Tetragonal YHf2NbO8 from first principles

YHf2NbO8 was modelled from AlHf2NbO8 (I-4m2; itself made from ZrSiO4 by substitution) by replacing Al by Y.

How was it computed?
The geometry is from HSE06 (VASP, 520 eV cutoff) under symmetry constraints. Values from r2SCAN (VASP) and the machine-learned potential MACE-MPA-0+D3(BJ) follow a separate relaxation.

Computing times, on virtual CPUs of a shared AMD EPYC server
Method | k-points | One run
HSE06 (VASP) | 3×3×3 | 8.6 min on 16 CPUs
r2SCAN (VASP) | 6×6×6 | 5.1 min on 2 CPUs
mBJ (VASP) | 6×6×6 | 16 min on 2 CPUs
LMBJ (VASP) | 6×6×6 | 18 min on 2 CPUs
RS-DDH (VASP) | 3×3×3 | 5.5 min on 16 CPUs
MACE-MPA-0+D3(BJ) | n/a | under 1 s on 1 CPU
One run is the wall time to compute the 12-atom cell from scratch, at fixed geometry with those k-points, plus any analysis of its bands, orbitals and charges, which differs between methods. One run of RS-DDH (VASP) leaves out the run for its permittivity. Semilocal runs correct the energies, forces and stresses of HSE06 (VASP) for a coarse k-mesh, and a single run's time leaves them out.

A machine-learned potential finds that this structure, once disturbed, distorts and gains at least 199 meV per atom. The HSE06 k-mesh is coarse, which can put its gap about 0.05 eV off. A review of the runs doubts the harmonic-mean electron mass from r2SCAN (VASP), as the result may have an error that comes from the set-up or the analysis.

Where are the atoms?
data_YHf2NbO8
_symmetry_space_group_name_H-M 'I-4m2'
_symmetry_Int_Tables_number 119
_cell_length_a 6.835
_cell_length_b 6.835
_cell_length_c 6.882
_cell_angle_alpha 90
_cell_angle_beta 90
_cell_angle_gamma 90
loop_
_atom_site_label
_atom_site_fract_x
_atom_site_fract_y
_atom_site_fract_z
O1 0 0.2015 0.2708
O2 0.3026 0 0.0723
Y1 0 0 0.5
Nb1 0.5 0 0.25
Hf1 0 0 0
Hf2 0 0.5 0.25

What does the calculation predict?
Property | Method and value
Band gap (eV) | HSE06 gives 4.25, r2SCAN gives 3.10
Formation energy (eV/atom) | HSE06 gives −3.164, r2SCAN gives −3.310, MACE-MPA-0+D3(BJ) gives −3.158
Volume per atom (Å³) | HSE06 gives 13.40, r2SCAN gives 13.45, MACE-MPA-0+D3(BJ) gives 13.80
Harmonic-mean electron mass (m_e) | HSE06 gives 0.755, r2SCAN gives 0.976

In HSE06 the valence edge is mainly O p. LMBJ in the program VASP disagrees on the harmonic-mean electron mass, giving 1.473 m_e. mBJ in the program VASP disagrees on the harmonic-mean electron mass, giving 1.415 m_e.

What is known of its stability?
At 0 K, MACE-MPA-0+D3(BJ) finds it unstable, with imaginary vibration at the zone centre (down to 135i cm⁻¹).